Relaxed structures: Ti4O5

A uniaxial stress strained Ti4O5 along [001]. Positive strain is tensile. The atoms and the rest of the lattice relaxed, so that the only stress is the imposed one.

Ti4O5 (I4/m), +1% uniaxial strain along [001], relaxed in r2SCAN:
{"group": "I4/m", "cell": {"a": 6.583, "c": 4.185}, "sites": [["O", "2a", 0, 0, 0], ["O", "8h", 0.0915, 0.3099, 0.5], ["Ti", "8h", 0.1082, 0.284, 0]]}

Ti4O5 (I4/m), +1% uniaxial strain along [001], relaxed in PBEsol:
{"group": "I4/m", "cell": {"a": 6.532, "c": 4.165}, "sites": [["O", "2a", 0, 0, 0], ["O", "8h", 0.0916, 0.3075, 0.5], ["Ti", "8h", 0.1073, 0.285, 0]]}

Ti4O5 (I4/m), +1% uniaxial strain along [001], relaxed in HSE06:
{"group": "I4/m", "cell": {"a": 6.555, "c": 4.166}, "sites": [["O", "2a", 0, 0, 0], ["O", "8h", 0.0882, 0.3113, 0.5], ["Ti", "8h", 0.1104, 0.2822, 0]]}

Ti4O5 (I4/m), +1% uniaxial strain along [001], relaxed in HSE12s:
{"group": "I4/m", "cell": {"a": 6.543, "c": 4.15}, "sites": [["O", "2a", 0, 0, 0], ["O", "8h", 0.0863, 0.313, 0.5], ["Ti", "8h", 0.1123, 0.282, 0]]}

Ti4O5 (I4/m), +2% uniaxial strain along [001], relaxed in r2SCAN:
{"group": "I4/m", "cell": {"a": 6.571, "c": 4.226}, "sites": [["O", "2a", 0, 0, 0], ["O", "8h", 0.0914, 0.3094, 0.5], ["Ti", "8h", 0.1081, 0.2845, 0]]}

Ti4O5 (I4/m), +2% uniaxial strain along [001], relaxed in PBEsol:
{"group": "I4/m", "cell": {"a": 6.521, "c": 4.206}, "sites": [["O", "2a", 0, 0, 0], ["O", "8h", 0.0916, 0.3071, 0.5], ["Ti", "8h", 0.1072, 0.2854, 0]]}

Ti4O5 (I4/m), +2% uniaxial strain along [001], relaxed in HSE06:
{"group": "I4/m", "cell": {"a": 6.543, "c": 4.208}, "sites": [["O", "2a", 0, 0, 0], ["O", "8h", 0.088, 0.3108, 0.5], ["Ti", "8h", 0.1105, 0.2828, 0]]}

Ti4O5 (I4/m), +2% uniaxial strain along [001], relaxed in HSE12s:
{"group": "I4/m", "cell": {"a": 6.53, "c": 4.191}, "sites": [["O", "2a", 0, 0, 0], ["O", "8h", 0.0862, 0.3124, 0.5], ["Ti", "8h", 0.1122, 0.2826, 0]]}

Ti4O5 (I4/m), +3% uniaxial strain along [001], relaxed in r2SCAN:
{"group": "I4/m", "cell": {"a": 6.56, "c": 4.268}, "sites": [["O", "2a", 0, 0, 0], ["O", "8h", 0.0913, 0.3091, 0.5], ["Ti", "8h", 0.108, 0.2849, 0]]}

Ti4O5 (I4/m), +3% uniaxial strain along [001], relaxed in PBEsol:
{"group": "I4/m", "cell": {"a": 6.511, "c": 4.247}, "sites": [["O", "2a", 0, 0, 0], ["O", "8h", 0.0915, 0.3068, 0.5], ["Ti", "8h", 0.1071, 0.2858, 0]]}

Ti4O5 (I4/m), +3% uniaxial strain along [001], relaxed in HSE06:
{"group": "I4/m", "cell": {"a": 6.532, "c": 4.249}, "sites": [["O", "2a", 0, 0, 0], ["O", "8h", 0.0878, 0.3104, 0.5], ["Ti", "8h", 0.1105, 0.2834, 0]]}

Ti4O5 (I4/m), +3% uniaxial strain along [001], relaxed in HSE12s:
{"group": "I4/m", "cell": {"a": 6.519, "c": 4.232}, "sites": [["O", "2a", 0, 0, 0], ["O", "8h", 0.0861, 0.3119, 0.5], ["Ti", "8h", 0.1122, 0.2832, 0]]}

Ti4O5 (I4/m), +3% uniaxial strain along [001], other dimensions held, relaxed in r2SCAN:
{"group": "I4/m", "cell": {"a": 6.596, "c": 4.268}, "sites": [["O", "2a", 0, 0, 0], ["O", "8h", 0.0917, 0.3102, 0.5], ["Ti", "8h", 0.1081, 0.2845, 0]]}

Ti4O5 (I4/m), +3% uniaxial strain along [001], other dimensions held, relaxed in PBEsol:
{"group": "I4/m", "cell": {"a": 6.545, "c": 4.247}, "sites": [["O", "2a", 0, 0, 0], ["O", "8h", 0.0918, 0.308, 0.5], ["Ti", "8h", 0.1072, 0.2854, 0]]}

Ti4O5 (I4/m), +3% uniaxial strain along [001], other dimensions held, relaxed in HSE06:
{"group": "I4/m", "cell": {"a": 6.568, "c": 4.249}, "sites": [["O", "2a", 0, 0, 0], ["O", "8h", 0.088, 0.3116, 0.5], ["Ti", "8h", 0.1107, 0.2829, 0]]}

Ti4O5 (I4/m), +3% uniaxial strain along [001], other dimensions held, relaxed in HSE12s:
{"group": "I4/m", "cell": {"a": 6.556, "c": 4.232}, "sites": [["O", "2a", 0, 0, 0], ["O", "8h", 0.0863, 0.3131, 0.5], ["Ti", "8h", 0.1123, 0.2828, 0]]}
